Relaxed structures from a DFT study of interstitial Cu in AlSb (F-43m)

They can include metastable forms and reference structures, such as a clean host or a free molecule. Learned potentials proposed many of the starting structures, and made any amorphous part.

A periodic cell (Al27CuSb27, charge +1), relaxed in r2SCAN+rVV10:
55
Lattice="9.2372 0 -9.2372 0 9.2372 -9.2372 9.2372 9.2372 0" pbc="T T T"
Sb 10.806 10.775 -16.934
Sb 13.866 13.85 -16.938
Sb 16.929 16.917 -16.931
Sb 10.779 7.691 -13.853
Sb 13.864 10.779 -13.858
Sb 10.758 13.826 -13.891
Sb 16.929 13.854 -13.861
Sb 13.862 16.95 -13.873
Sb 7.696 10.77 -13.829
Al 6.169 6.158 -12.317
Al 9.251 9.223 -12.31
Al 12.32 12.301 -12.317
Al 9.245 15.396 -12.316
Cu 12.288 15.392 -12.294
Sb 10.779 4.616 -10.783
Sb 7.694 7.704 -10.773
Sb 13.855 7.688 -10.781
Sb 4.631 10.778 -10.77
Sb 10.775 10.781 -10.775
Sb 16.93 10.779 -10.803
Sb 13.878 13.84 -10.752
Sb 7.716 13.856 -10.775
Sb 10.762 16.973 -10.747
Al 9.25 6.162 -9.254
Al 12.312 9.222 -9.253
Al 9.189 0.045 -9.191
Al 6.203 3.034 -9.187
Al 3.083 6.164 -9.216
Al 6.167 9.243 -9.231
Al 9.239 12.31 -9.233
Sb 7.697 4.654 -7.699
Sb 4.632 7.709 -7.694
Sb 10.771 7.702 -7.699
Sb 7.7 10.782 -7.695
Sb 13.826 10.772 -7.699
Sb 10.772 13.856 -7.703
Al 6.187 0.036 -6.19
Al 9.182 3.026 -6.21
Al 3.073 3.088 -6.152
Al 0.006 6.153 -6.151
Al 12.317 6.15 -6.184
Al 9.236 9.239 -6.164
Al 6.161 12.312 -6.161
Al 6.151 6.165 -6.14
Al 3.085 9.224 -6.143
Sb 4.619 4.617 -4.617
Sb 7.711 7.702 -4.62
Sb 10.771 10.776 -4.627
Al 3.081 0.021 -3.078
Al 0.006 3.087 -3.088
Al 6.157 3.091 -3.072
Al 3.08 6.151 -3.08
Al 6.15 9.22 -3.083
Al 3.087 3.087 -0.012
Al 6.157 6.15 -0.012

A periodic cell (Al27CuSb27, charge -1), relaxed in r2SCAN+rVV10:
55
Lattice="9.2372 0 -9.2372 0 9.2372 -9.2372 9.2372 9.2372 0" pbc="T T T"
Al 9.24 9.257 -18.445
Sb 10.801 10.808 -16.936
Sb 13.894 13.801 -16.918
Sb 16.935 16.936 -16.944
Al 9.258 6.211 -15.395
Al 6.172 9.238 -15.389
Al 12.329 9.271 -15.375
Al 9.252 12.335 -15.389
Al 12.354 15.381 -15.434
Sb 7.713 10.788 -13.851
Sb 10.793 13.893 -13.859
Sb 16.917 13.987 -13.864
Sb 13.852 16.94 -13.862
Sb 10.808 7.712 -13.842
Sb 13.834 10.808 -13.812
Al 12.274 6.108 -12.282
Al 6.155 6.214 -12.293
Al 9.253 9.245 -12.308
Al 3.114 9.257 -12.317
Al 6.176 12.332 -12.309
Al 12.3 12.352 -12.293
Al 9.259 15.412 -12.301
Sb 10.641 4.473 -10.942
Sb 7.72 7.714 -10.751
Sb 13.848 7.679 -10.803
Sb 4.631 10.805 -10.759
Sb 10.792 10.79 -10.767
Sb 7.707 13.886 -10.764
Sb 13.866 13.88 -10.756
Sb 10.79 16.975 -10.769
Sb 16.885 10.774 -10.681
Al 12.281 3.139 -9.285
Al 9.283 6.094 -9.312
Al 12.341 9.209 -9.256
Al 6.147 3.101 -9.179
Al 3.09 6.188 -9.225
Al 15.364 6.157 -9.226
Al 6.188 9.268 -9.224
Al 9.271 12.348 -9.245
Sb 10.81 7.645 -7.763
Sb 7.722 4.655 -7.694
Sb 4.636 7.734 -7.685
Sb 7.758 10.796 -7.71
Sb 13.857 10.768 -7.693
Sb 10.801 13.88 -7.679
Al 3.131 3.094 -6.161
Al 6.177 6.179 -6.154
Al 9.307 9.212 -6.189
Al 6.239 12.285 -6.078
Cu 7.643 10.577 -4.78
Sb 10.856 10.765 -4.669
Sb 4.638 4.65 -4.607
Sb 7.73 7.707 -4.619
Al 9.007 12.105 -3.299
Al 6.191 9.268 -3.078

A periodic cell (Al27CuSb27, charge -1), relaxed in r2SCAN+rVV10:
55
Lattice="9.2372 0 -9.2372 0 9.2372 -9.2372 9.2372 9.2372 0" pbc="T T T"
Sb 10.735 10.768 -16.974
Sb 16.926 16.885 -16.953
Sb 13.849 13.818 -16.942
Al 12.266 9.229 -15.418
Sb 13.908 16.884 -13.99
Sb 10.758 7.668 -13.885
Sb 7.671 10.765 -13.902
Sb 13.836 10.759 -13.894
Sb 16.979 13.764 -13.868
Sb 10.745 13.861 -13.895
Al 9.23 9.227 -12.369
Al 12.27 12.289 -12.373
Al 15.384 15.36 -12.398
Al 3.45 8.832 -11.958
Sb 10.738 4.606 -10.808
Sb 7.693 7.684 -10.845
Sb 13.842 7.67 -10.797
Sb 10.753 10.76 -10.805
Sb 16.914 10.771 -10.81
Sb 4.625 10.888 -10.774
Sb 7.698 13.817 -10.785
Sb 13.822 13.811 -10.827
Sb 10.665 16.873 -10.724
Cu 4.821 7.313 -10.495
Al 12.278 3.102 -9.253
Al 9.212 6.163 -9.282
Al 6.072 9.205 -9.322
Al 12.299 9.214 -9.262
Al 15.369 12.302 -9.277
Al 18.403 9.216 -9.248
Al 9.207 12.261 -9.223
Al 12.24 15.331 -9.239
Sb 7.661 4.626 -7.743
Sb 4.561 7.671 -7.694
Sb 10.745 7.691 -7.72
Sb 7.681 10.68 -7.717
Sb 13.83 10.775 -7.733
Sb 10.77 13.743 -7.651
Al 9.202 3.077 -6.199
Al 12.302 6.14 -6.212
Al 6.13 6.155 -6.178
Al 15.395 9.223 -6.243
Al 6.179 12.27 -6.193
Al 9.23 15.323 -6.177
Al 9.299 9.267 -6.097
Al 12.272 12.189 -6.077
Sb 4.601 4.597 -4.658
Sb 7.685 7.689 -4.646
Sb 10.967 10.548 -4.424
Al 6.157 3.096 -3.116
Al 3.067 6.128 -3.102
Al 9.196 6.138 -3.092
Al 6.138 9.216 -3.102
Al 9.314 12.2 -3.136
Al 6.141 6.118 -0.022

A periodic cell (Al27CuSb27, atomic moments summing to 0.3 μB), relaxed in r2SCAN+rVV10:
55
Lattice="9.2372 0 -9.2372 0 9.2372 -9.2372 9.2372 9.2372 0" pbc="T T T"
Al 12.292 12.305 -18.43
Al 15.42 15.438 -18.441
Sb 16.996 17.015 -16.981
Sb 10.783 10.806 -16.86
Sb 13.86 13.877 -16.943
Al 9.223 6.205 -15.406
Al 6.202 9.242 -15.408
Al 15.381 12.334 -15.382
Al 12.325 15.398 -15.384
Al 12.313 9.238 -15.346
Al 9.232 12.327 -15.336
Sb 16.938 13.887 -13.866
Sb 13.903 16.936 -13.883
Sb 10.763 7.704 -13.824
Sb 7.694 10.783 -13.817
Sb 13.856 10.795 -13.832
Sb 10.79 13.874 -13.83
Al 6.163 6.16 -12.306
Al 12.301 6.168 -12.292
Al 9.234 9.242 -12.276
Al 15.367 9.238 -12.285
Al 6.174 12.333 -12.289
Al 12.313 12.323 -12.287
Al 18.429 12.311 -12.312
Al 9.247 15.389 -12.284
Al 12.337 18.429 -12.327
Sb 10.747 4.645 -10.756
Sb 4.643 10.777 -10.762
Sb 16.896 10.801 -10.769
Sb 13.86 13.869 -10.762
Sb 10.806 16.931 -10.772
Sb 7.687 7.697 -10.748
Sb 13.839 7.702 -10.744
Sb 10.772 10.789 -10.745
Sb 7.7 13.874 -10.74
Al 6.136 3.086 -9.211
Al 3.083 6.151 -9.214
Al 9.199 6.157 -9.183
Al 6.151 9.216 -9.188
Al 12.302 9.242 -9.204
Al 9.238 12.326 -9.205
Sb 7.677 4.608 -7.651
Sb 4.602 7.695 -7.655
Sb 10.764 7.697 -7.667
Sb 7.686 10.789 -7.669
Sb 13.852 10.78 -7.673
Sb 10.773 13.873 -7.669
Al 3.101 3.105 -6.15
Al 6.152 6.163 -6.117
Al 9.203 9.217 -6.13
Sb 4.614 4.628 -4.576
Sb 7.687 7.696 -4.566
Sb 10.79 10.783 -4.638
Cu 1.938 1.921 -1.944
Al 0.097 0.112 -0.071

A periodic cell (Al27CuSb27, charge +1), relaxed in HSE06:
55
Lattice="9.2372 0 -9.2372 0 9.2372 -9.2372 9.2372 9.2372 0" pbc="T T T"
Sb 10.816 10.726 -16.957
Sb 16.97 16.876 -16.962
Sb 13.849 13.845 -16.929
Al 6.242 9.217 -15.454
Al 9.241 12.226 -15.456
Al 15.386 12.327 -15.367
Sb 10.714 13.833 -13.862
Sb 13.882 16.985 -13.855
Sb 10.79 7.684 -13.842
Sb 7.714 10.754 -13.844
Sb 13.859 10.773 -13.833
Sb 16.948 13.852 -13.839
Cu 13.089 14.613 -13.055
Al 6.233 6.173 -12.276
Al 9.265 9.226 -12.307
Al 3.076 9.255 -12.294
Al 6.168 12.303 -12.318
Al 12.311 12.272 -12.276
Sb 10.787 4.605 -10.772
Sb 13.853 7.681 -10.773
Sb 16.978 10.729 -10.797
Sb 4.642 10.772 -10.768
Sb 7.697 13.839 -10.771
Sb 10.809 16.905 -10.784
Sb 7.727 7.724 -10.728
Sb 10.762 10.776 -10.734
Sb 13.9 13.839 -10.682
Al 6.25 2.987 -9.211
Al 9.259 6.135 -9.229
Al 3.087 6.171 -9.189
Al 6.165 9.249 -9.203
Al 12.33 9.222 -9.236
Al 3.09 12.302 -9.243
Al 9.23 12.329 -9.204
Al 6.146 15.369 -9.244
Al 9.265 18.43 -9.247
Sb 7.715 4.614 -7.685
Sb 4.648 7.696 -7.669
Sb 10.756 7.72 -7.694
Sb 7.691 10.796 -7.665
Sb 13.87 10.752 -7.691
Sb 10.797 13.844 -7.677
Al 3.106 3.068 -6.15
Al 12.302 6.168 -6.198
Al 0.023 6.139 -6.138
Al 6.169 6.138 -6.137
Al 3.098 9.218 -6.132
Al 9.227 9.248 -6.137
Sb 4.629 4.607 -4.607
Sb 7.698 7.694 -4.613
Sb 10.792 10.778 -4.622
Al 0.02 3.07 -3.078
Al 3.085 6.139 -3.072
Al 9.216 6.165 -3.054
Al 6.152 9.214 -3.07

A periodic cell (Al27CuSb27, net moment 1 μB), relaxed in HSE06:
55
Lattice="9.2372 0 -9.2372 0 9.2372 -9.2372 9.2372 9.2372 0" pbc="T T T"
Al 9.243 9.233 -18.459
Sb 13.854 13.875 -16.957
Sb 10.802 10.764 -16.931
Sb 16.955 16.914 -16.927
Al 6.189 9.225 -15.399
Al 9.252 12.288 -15.403
Al 12.321 15.386 -15.406
Al 15.308 12.41 -15.284
Sb 10.788 7.7 -13.831
Sb 7.714 10.766 -13.845
Sb 13.835 10.764 -13.813
Sb 10.767 13.844 -13.83
Sb 16.986 13.868 -13.828
Sb 13.863 16.946 -13.846
Cu 13.543 14.111 -13.534
Al 6.177 6.132 -12.308
Al 3.086 9.236 -12.294
Al 9.231 9.218 -12.293
Al 12.277 12.248 -12.26
Al 6.172 12.308 -12.307
Al 9.238 15.402 -12.291
Sb 10.786 4.624 -10.76
Sb 7.681 7.697 -10.751
Sb 13.857 7.703 -10.762
Sb 4.637 10.768 -10.764
Sb 16.951 10.768 -10.778
Sb 7.711 13.848 -10.767
Sb 10.785 16.936 -10.76
Sb 10.726 10.748 -10.705
Sb 13.841 13.838 -10.743
Al 6.186 3.056 -9.228
Al 3.078 6.163 -9.21
Al 9.245 6.162 -9.225
Al 12.32 9.226 -9.208
Al 6.181 9.26 -9.195
Al 3.092 12.308 -9.239
Al 9.206 12.306 -9.178
Al 6.174 15.395 -9.248
Sb 7.713 4.617 -7.689
Sb 4.637 7.697 -7.685
Sb 10.762 7.713 -7.669
Sb 13.873 10.767 -7.686
Sb 10.794 13.846 -7.682
Sb 7.639 10.839 -7.616
Al 9.217 9.268 -6.153
Al 3.1 3.071 -6.143
Al 0.037 6.154 -6.146
Al 6.172 6.152 -6.144
Al 3.091 9.219 -6.142
Sb 4.634 4.616 -4.605
Sb 7.711 7.699 -4.609
Sb 10.795 10.767 -4.61
Al 0.033 3.067 -3.065
Al 3.094 6.152 -3.065
Al 6.165 9.222 -3.067

A periodic cell (Al27CuSb27, charge -1), relaxed in HSE06:
55
Lattice="9.2372 0 -9.2372 0 9.2372 -9.2372 9.2372 9.2372 0" pbc="T T T"
Sb 16.821 16.972 -17.058
Sb 10.744 10.808 -16.979
Sb 13.824 13.937 -16.996
Al 18.395 15.425 -15.482
Al 12.267 9.265 -15.423
Al 15.329 12.34 -15.428
Sb 10.716 7.706 -13.93
Sb 7.662 10.806 -13.9
Sb 13.804 10.798 -13.88
Sb 10.746 13.891 -13.901
Sb 16.886 13.883 -13.863
Sb 13.835 16.968 -13.877
Al 9.221 9.266 -12.379
Al 12.285 12.342 -12.36
Al 12.301 6.254 -12.345
Al 15.321 9.258 -12.335
Al 18.446 12.356 -12.33
Al 15.369 15.422 -12.325
Sb 10.777 4.666 -10.819
Sb 7.686 7.738 -10.812
Sb 13.851 7.723 -10.791
Sb 4.602 10.813 -10.804
Sb 10.766 10.798 -10.841
Sb 16.909 10.793 -10.82
Sb 7.649 13.936 -10.825
Sb 13.837 13.874 -10.806
Sb 10.765 16.968 -10.807
Cu 15.291 6.249 -9.36
Al 12.305 3.117 -9.257
Al 9.229 6.192 -9.27
Al 6.143 9.262 -9.265
Al 12.309 9.259 -9.322
Al 18.441 9.253 -9.266
Al 9.215 12.339 -9.318
Al 15.378 12.328 -9.267
Al 12.318 15.422 -9.274
Al 7.434 14.083 -7.978
Sb 10.777 13.884 -7.758
Sb 7.669 4.659 -7.737
Sb 4.596 7.737 -7.722
Sb 10.771 7.742 -7.738
Sb 7.682 10.798 -7.725
Sb 13.824 10.795 -7.735
Al 9.205 3.106 -6.199
Al 6.136 6.192 -6.177
Al 12.294 6.192 -6.185
Al 9.22 9.252 -6.188
Al 15.373 9.252 -6.203
Al 12.311 12.356 -6.198
Sb 10.749 10.826 -4.656
Sb 4.587 4.665 -4.632
Sb 7.669 7.744 -4.636
Al 6.146 3.116 -3.103
Al 9.224 6.192 -3.116
Al 12.291 9.28 -3.113

A periodic cell (Al27CuSb27, net moment 1 μB), relaxed in HSE06:
55
Lattice="9.2372 0 -9.2372 0 9.2372 -9.2372 9.2372 9.2372 0" pbc="T T T"
Sb 13.856 13.875 -16.961
Sb 10.8 10.767 -16.929
Sb 16.958 16.918 -16.931
Al 6.191 9.23 -15.401
Al 9.248 12.288 -15.398
Al 12.33 15.384 -15.4
Al 15.299 12.418 -15.272
Sb 10.784 7.701 -13.828
Sb 7.711 10.768 -13.84
Sb 13.833 10.755 -13.808
Sb 10.77 13.837 -13.829
Sb 16.993 13.872 -13.829
Sb 13.874 16.951 -13.845
Cu 13.577 14.052 -13.544
Al 6.193 6.145 -12.301
Al 3.091 9.238 -12.298
Al 9.229 9.22 -12.288
Al 6.17 12.31 -12.302
Al 9.241 15.396 -12.294
Al 12.27 12.235 -12.245
Sb 10.786 4.627 -10.756
Sb 13.855 7.702 -10.758
Sb 4.637 10.769 -10.761
Sb 16.956 10.766 -10.776
Sb 7.713 13.848 -10.765
Sb 10.792 16.93 -10.766
Sb 7.688 7.706 -10.734
Sb 10.721 10.744 -10.691
Sb 13.853 13.837 -10.742
Al 6.189 3.052 -9.223
Al 3.084 6.16 -9.213
Al 9.247 6.161 -9.215
Al 0.016 9.228 -9.228
Al 12.317 9.221 -9.2
Al 6.179 9.265 -9.185
Al 3.091 12.308 -9.239
Al 9.2 12.306 -9.17
Al 6.176 15.395 -9.249
Sb 7.709 4.616 -7.682
Sb 4.634 7.697 -7.681
Sb 10.763 7.711 -7.659
Sb 13.869 10.77 -7.684
Sb 10.795 13.847 -7.684
Sb 7.643 10.836 -7.607
Al 3.095 3.073 -6.14
Al 0.04 6.157 -6.15
Al 6.168 6.153 -6.139
Al 3.086 9.219 -6.141
Al 9.217 9.264 -6.145
Sb 4.632 4.615 -4.602
Sb 7.709 7.696 -4.603
Sb 10.794 10.769 -4.605
Al 0.034 3.07 -3.063
Al 3.092 6.153 -3.064
Al 6.166 9.219 -3.06

A periodic cell (Al27CuSb27, charge +1), relaxed in DD-RSH-CAM:
55
Lattice="9.2372 0 -9.2372 0 9.2372 -9.2372 9.2372 9.2372 0" pbc="T T T"
Sb 10.812 10.73 -16.953
Sb 16.97 16.885 -16.955
Sb 13.849 13.849 -16.923
Al 6.241 9.229 -15.454
Al 9.231 12.225 -15.457
Al 15.39 12.321 -15.37
Sb 10.71 13.821 -13.878
Sb 13.893 16.989 -13.868
Sb 10.791 7.684 -13.842
Sb 7.714 10.755 -13.844
Sb 13.855 10.778 -13.831
Sb 16.943 13.854 -13.833
Cu 13.093 14.609 -13.062
Al 6.242 6.186 -12.263
Al 9.262 9.225 -12.311
Al 3.084 9.251 -12.298
Al 6.17 12.303 -12.318
Al 12.297 12.257 -12.265
Al 9.222 15.394 -12.297
Sb 10.789 4.605 -10.771
Sb 13.858 7.681 -10.773
Sb 16.975 10.732 -10.793
Sb 4.64 10.775 -10.769
Sb 7.697 13.842 -10.77
Sb 10.81 16.905 -10.784
Sb 7.733 7.732 -10.722
Sb 10.756 10.763 -10.729
Sb 13.911 13.825 -10.681
Al 6.249 2.989 -9.203
Al 9.258 6.133 -9.231
Al 3.091 6.161 -9.195
Al 12.335 9.221 -9.234
Al 6.161 9.25 -9.203
Al 3.09 12.303 -9.239
Al 9.231 12.328 -9.207
Al 6.151 15.373 -9.238
Al 9.266 18.431 -9.246
Sb 7.716 4.614 -7.686
Sb 4.643 7.694 -7.671
Sb 10.748 7.728 -7.703
Sb 7.696 10.793 -7.67
Sb 13.869 10.755 -7.69
Sb 10.796 13.844 -7.677
Al 12.289 6.182 -6.212
Al 3.104 3.067 -6.148
Al 0.022 6.139 -6.138
Al 6.169 6.138 -6.139
Al 3.095 9.218 -6.134
Al 9.227 9.248 -6.134
Sb 4.632 4.606 -4.608
Sb 7.699 7.692 -4.612
Sb 10.793 10.776 -4.617
Al 0.019 3.068 -3.074
Al 3.089 6.138 -3.073
Al 6.155 9.216 -3.071

A periodic cell (Al27CuSb27, net moment 1 μB), relaxed in DD-RSH-CAM:
55
Lattice="9.2372 0 -9.2372 0 9.2372 -9.2372 9.2372 9.2372 0" pbc="T T T"
Sb 10.798 10.765 -16.93
Sb 13.855 13.874 -16.949
Sb 16.956 16.917 -16.929
Al 6.189 9.229 -15.401
Al 9.246 12.287 -15.402
Al 15.325 12.387 -15.304
Sb 10.786 7.7 -13.833
Sb 7.711 10.766 -13.842
Sb 13.839 10.766 -13.816
Sb 10.762 13.842 -13.834
Sb 16.979 13.866 -13.834
Sb 13.866 16.954 -13.848
Cu 13.555 14.102 -13.544
Al 6.191 6.146 -12.296
Al 3.086 9.239 -12.297
Al 9.234 9.22 -12.295
Al 12.273 12.242 -12.252
Al 6.171 12.31 -12.306
Al 9.235 15.399 -12.294
Sb 10.787 4.622 -10.759
Sb 13.858 7.701 -10.76
Sb 4.634 10.772 -10.764
Sb 16.954 10.766 -10.775
Sb 7.709 13.851 -10.766
Sb 10.79 16.929 -10.764
Sb 7.691 7.71 -10.741
Sb 10.721 10.748 -10.7
Sb 13.85 13.838 -10.736
Al 6.187 3.052 -9.223
Al 3.081 6.159 -9.207
Al 9.245 6.157 -9.226
Al 0.012 9.227 -9.226
Al 12.319 9.227 -9.211
Al 6.173 9.26 -9.194
Al 3.092 12.308 -9.235
Al 9.209 12.311 -9.181
Al 6.172 15.394 -9.245
Sb 7.711 4.616 -7.687
Sb 4.634 7.698 -7.68
Sb 10.753 7.722 -7.678
Sb 13.869 10.767 -7.685
Sb 10.793 13.848 -7.68
Sb 7.66 10.823 -7.632
Al 12.308 6.161 -6.179
Al 3.098 3.072 -6.142
Al 0.034 6.153 -6.145
Al 6.169 6.152 -6.142
Al 3.089 9.222 -6.141
Al 9.219 9.265 -6.145
Sb 4.632 4.616 -4.603
Sb 7.706 7.699 -4.607
Sb 10.793 10.773 -4.606
Al 0.027 3.071 -3.065
Al 3.092 6.153 -3.065
Al 6.164 9.223 -3.064

A periodic cell (Al27CuSb27, charge -1), relaxed in DD-RSH-CAM:
55
Lattice="9.2372 0 -9.2372 0 9.2372 -9.2372 9.2372 9.2372 0" pbc="T T T"
Sb 16.827 16.972 -17.052
Sb 10.745 10.808 -16.979
Sb 13.824 13.928 -16.982
Al 18.398 15.428 -15.479
Al 12.267 9.264 -15.424
Al 15.327 12.334 -15.423
Sb 10.716 7.707 -13.93
Sb 7.662 10.806 -13.899
Sb 13.801 10.797 -13.879
Sb 10.745 13.89 -13.902
Sb 16.886 13.883 -13.867
Sb 13.834 16.968 -13.877
Al 9.221 9.265 -12.379
Al 12.285 12.344 -12.36
Al 12.298 6.256 -12.347
Al 15.321 9.262 -12.338
Al 18.447 12.357 -12.332
Al 15.369 15.422 -12.325
Sb 10.778 4.666 -10.819
Sb 7.686 7.738 -10.812
Sb 13.84 7.736 -10.801
Sb 4.602 10.814 -10.804
Sb 10.767 10.797 -10.844
Sb 16.91 10.792 -10.821
Sb 7.663 13.927 -10.826
Sb 13.838 13.875 -10.806
Sb 10.764 16.968 -10.807
Cu 15.284 6.252 -9.367
Al 12.305 3.116 -9.255
Al 9.23 6.191 -9.27
Al 6.143 9.263 -9.265
Al 12.305 9.263 -9.322
Al 18.442 9.253 -9.265
Al 9.221 12.333 -9.319
Al 15.378 12.326 -9.267
Al 12.317 15.422 -9.274
Al 7.435 14.08 -7.978
Sb 10.773 13.884 -7.758
Sb 7.669 4.66 -7.737
Sb 4.596 7.737 -7.723
Sb 10.771 7.743 -7.738
Sb 7.682 10.802 -7.725
Sb 13.823 10.795 -7.734
Al 9.204 3.106 -6.2
Al 6.137 6.192 -6.176
Al 12.292 6.191 -6.184
Al 9.22 9.253 -6.188
Al 15.374 9.252 -6.202
Al 12.309 12.356 -6.198
Sb 10.749 10.826 -4.656
Sb 4.586 4.665 -4.631
Sb 7.669 7.745 -4.636
Al 6.149 3.116 -3.102
Al 9.226 6.192 -3.118
Al 12.291 9.28 -3.113

A periodic cell (Al27CuSb27, net moment 1 μB), relaxed in DD-RSH-CAM:
55
Lattice="9.2372 0 -9.2372 0 9.2372 -9.2372 9.2372 9.2372 0" pbc="T T T"
Sb 10.794 10.763 -16.927
Sb 13.857 13.871 -16.938
Sb 16.956 16.922 -16.928
Al 6.186 9.226 -15.394
Al 12.324 9.228 -15.372
Al 9.25 12.29 -15.393
Al 15.346 12.363 -15.32
Sb 10.784 7.701 -13.831
Sb 7.709 10.769 -13.842
Sb 13.842 10.773 -13.813
Sb 10.771 13.841 -13.831
Sb 16.968 13.868 -13.83
Sb 13.868 16.948 -13.844
Cu 13.611 14.027 -13.583
Al 6.205 6.166 -12.277
Al 12.324 6.156 -12.296
Al 3.092 9.237 -12.297
Al 9.233 9.225 -12.295
Al 15.401 9.226 -12.296
Al 6.168 12.309 -12.302
Al 9.238 15.392 -12.295
Al 12.265 12.234 -12.237
Sb 10.783 4.621 -10.755
Sb 13.857 7.703 -10.756
Sb 4.63 10.775 -10.757
Sb 16.953 10.766 -10.767
Sb 7.706 13.852 -10.762
Sb 10.796 16.924 -10.767
Sb 7.701 7.717 -10.729
Sb 10.72 10.744 -10.693
Sb 13.858 13.841 -10.74
Al 6.184 3.054 -9.22
Al 3.087 6.155 -9.209
Al 9.244 6.151 -9.216
Al 0.018 9.221 -9.23
Al 12.321 9.227 -9.204
Al 6.167 9.259 -9.191
Al 3.089 12.311 -9.226
Al 9.212 12.315 -9.18
Al 6.169 15.393 -9.237
Sb 7.71 4.612 -7.68
Sb 4.629 7.7 -7.675
Sb 10.751 7.723 -7.674
Sb 13.872 10.767 -7.68
Sb 10.793 13.853 -7.675
Sb 7.67 10.815 -7.638
Al 12.301 6.169 -6.182
Al 3.096 3.071 -6.14
Al 0.027 6.154 -6.142
Al 6.167 6.152 -6.139
Al 9.221 9.262 -6.135
Sb 4.627 4.619 -4.599
Sb 7.705 7.698 -4.601
Sb 10.792 10.775 -4.599
Al 0.019 3.073 -3.062

A periodic cell (Al27CuSb27, net moment 1 μB), relaxed in HSE06:
55
Lattice="9.2372 0 -9.2372 0 9.2372 -9.2372 9.2372 9.2372 0" pbc="T T T"
Al 15.432 15.452 -18.402
Sb 10.831 10.872 -16.978
Sb 13.866 13.904 -16.904
Sb 16.975 17.008 -16.91
Al 9.244 6.186 -15.376
Al 12.3 9.289 -15.42
Al 15.388 12.33 -15.382
Sb 10.783 7.753 -13.86
Sb 7.732 10.81 -13.874
Sb 13.845 10.796 -13.85
Sb 16.928 13.883 -13.857
Sb 13.855 16.958 -13.859
Sb 10.767 13.872 -13.847
Al 6.148 6.177 -12.313
Al 12.278 6.173 -12.315
Al 9.229 9.26 -12.315
Al 15.387 9.257 -12.316
Al 6.154 12.302 -12.321
Al 12.306 12.332 -12.309
Al 18.45 12.328 -12.315
Sb 10.726 4.657 -10.783
Sb 7.689 7.72 -10.78
Sb 13.85 7.731 -10.759
Sb 4.626 10.763 -10.792
Sb 10.765 10.794 -10.767
Sb 16.921 10.793 -10.77
Sb 7.704 13.879 -10.766
Sb 13.846 13.875 -10.775
Sb 10.762 16.954 -10.768
Al 9.272 0.067 -9.224
Al 6.141 3.094 -9.232
Al 3.069 6.172 -9.233
Al 9.199 6.175 -9.229
Al 6.147 9.234 -9.233
Al 12.286 9.251 -9.213
Al 9.224 12.313 -9.213
Sb 7.678 4.633 -7.692
Sb 4.601 7.716 -7.691
Sb 10.755 7.701 -7.689
Sb 7.676 10.781 -7.688
Sb 13.841 10.79 -7.687
Sb 10.761 13.876 -7.687
Al 9.258 3.096 -6.185
Al 6.146 6.175 -6.163
Al 9.22 9.241 -6.152
Al 6.16 0.037 -6.141
Al 12.301 6.178 -6.137
Al 12.286 12.312 -6.149
Sb 4.606 4.633 -4.632
Sb 7.679 7.709 -4.613
Sb 10.754 10.78 -4.606
Al 9.234 6.179 -3.081
Al 12.304 9.235 -3.079
Cu 4.891 4.917 -1.745
Al 3.167 3.191 -0.095

A periodic cell (Al27CuSb27, net moment 1 μB), relaxed in DD-RSH-CAM:
55
Lattice="9.2372 0 -9.2372 0 9.2372 -9.2372 9.2372 9.2372 0" pbc="T T T"
Al 15.464 15.428 -18.406
Sb 10.833 10.819 -16.955
Sb 13.886 13.872 -16.917
Sb 17 16.979 -16.91
Al 6.183 9.246 -15.382
Al 9.281 12.31 -15.414
Al 12.334 15.388 -15.376
Sb 10.798 7.73 -13.868
Sb 7.765 10.771 -13.882
Sb 13.877 10.77 -13.852
Sb 16.957 13.857 -13.856
Sb 13.886 16.933 -13.858
Sb 10.798 13.846 -13.849
Al 6.177 6.151 -12.312
Al 12.298 6.163 -12.334
Al 3.102 9.214 -12.313
Al 9.26 9.236 -12.31
Al 6.2 12.265 -12.336
Al 12.337 12.304 -12.312
Al 9.265 15.386 -12.318
Sb 10.774 4.629 -10.779
Sb 7.721 7.694 -10.782
Sb 13.874 7.705 -10.762
Sb 4.654 10.754 -10.789
Sb 10.797 10.77 -10.768
Sb 16.952 10.768 -10.774
Sb 7.734 13.848 -10.768
Sb 13.876 13.846 -10.775
Sb 10.794 16.927 -10.77
Al 6.175 3.068 -9.233
Al 3.102 6.146 -9.235
Al 9.236 6.147 -9.232
Al 6.176 9.211 -9.238
Al 12.318 9.228 -9.214
Al 0.055 9.266 -9.235
Al 9.255 12.287 -9.215
Sb 7.713 4.607 -7.694
Sb 4.635 7.69 -7.691
Sb 10.786 7.676 -7.689
Sb 7.705 10.756 -7.688
Sb 13.873 10.768 -7.69
Sb 10.796 13.849 -7.691
Al 6.179 6.146 -6.163
Al 9.25 9.216 -6.151
Al 3.101 9.255 -6.177
Al 0.033 6.15 -6.145
Al 6.178 12.308 -6.149
Al 12.32 12.288 -6.148
Sb 4.638 4.606 -4.628
Sb 7.711 7.682 -4.613
Sb 10.786 10.756 -4.604
Al 0.011 3.069 -3.076
Al 6.179 9.229 -3.078
Cu 4.88 4.843 -1.713
Al 3.154 3.119 -0.054
